Monoclinic LiHg2TlSeS3 from first principles

LiHg2TlSeS3 was derived from LiHg2TlS4 (I-42m) by replacing 25% of the S by Se in an ordered pattern.

The geometry is from r2SCAN (our DFT code, 500 eV cutoff) under symmetry constraints. Single-point runs followed with the hybrid HSE06 (VASP). Values from PBEsol (our DFT code) follow a separate relaxation.

Computing times, on virtual CPUs of a shared AMD EPYC server
Method | k-points | One run
r2SCAN (our DFT code) | 6×6×6 | 2.5 min on 1 CPU
PBEsol (our DFT code) | 6×6×6 | 1.9 min on 1 CPU
HSE06 (VASP) | 3×3×3 | not given
One run is the wall time to compute the 8-atom cell from scratch, at fixed geometry with those k-points, plus any analysis of its bands, orbitals and charges, which differs between methods.

Spin-orbit coupling is left out of the properties listed below, though the crystal holds Hg and Tl. The formation energy's elemental references include the S8 molecule.

{"space_group": "Cm (No. 8)", "abc_angstrom": [8.348, 8.36, 7.222], "angles": [90, 125.29, 90], "sites": [["Li", "2a", 0.9938, 0, 0.0166], ["Se", "2a", 0.1142, 0, 0.7603], ["S", "4b", 0.1235, 0.2445, 0.2405], ["S", "2a", 0.6378, 0, 0.758], ["Hg", "4b", 0.0024, 0.2562, 0.4932], ["Tl", "2a", 0.5022, 0, 0.9976]]}

Property | r2SCAN | HSE06 | PBEsol
Band gap (eV) | 0.64 | 1.19 | 0.32
Formation energy (eV/atom) | −0.503 | n/a | −0.419
Volume per atom (Å³) | 25.71 | n/a | 25.12
Bulk modulus (GPa) | n/a | n/a | 43
Harmonic-mean electron mass (m_e) | 0.109 | n/a | 0.063
Harmonic-mean hole mass (m_e) | 0.26 | n/a | 0.16

In r2SCAN the gap is direct; the valence edge is mainly S p and Se p.

At 0 K, r2SCAN finds no imaginary vibration at the zone centre.